Relaxed structures: SnMnO3

Hydrostatic pressure was applied to SnMnO3. The atoms and the lattice relaxed at each pressure.

SnMnO3 (R-3), at 2.5 GPa, spin-polarized, relaxed in PBEsol (Quantum ESPRESSO):
{"group": "R-3", "cell": {"a": 5.339, "c": 14.272}, "sites": [["Mn", "6c", 0, 0, 0.1378], ["O", "18f", 0.0113, 0.7049, 0.252], ["Sn", "6c", 0, 0, 0.3503]]}

SnMnO3 (R-3), at 5 GPa, spin-polarized, relaxed in PBEsol (Quantum ESPRESSO):
{"group": "R-3", "cell": {"a": 5.322, "c": 14.151}, "sites": [["Mn", "6c", 0, 0, 0.1375], ["O", "18f", 0.011, 0.3059, 0.2517], ["Sn", "6c", 0, 0, 0.3508]]}

SnMnO3 (R-3), at 7.5 GPa, spin-polarized, relaxed in PBEsol (Quantum ESPRESSO):
{"group": "R-3", "cell": {"a": 5.307, "c": 14.025}, "sites": [["Mn", "6c", 0, 0, 0.1371], ["O", "18f", 0.0109, 0.7054, 0.2513], ["Sn", "6c", 0, 0, 0.3512]]}
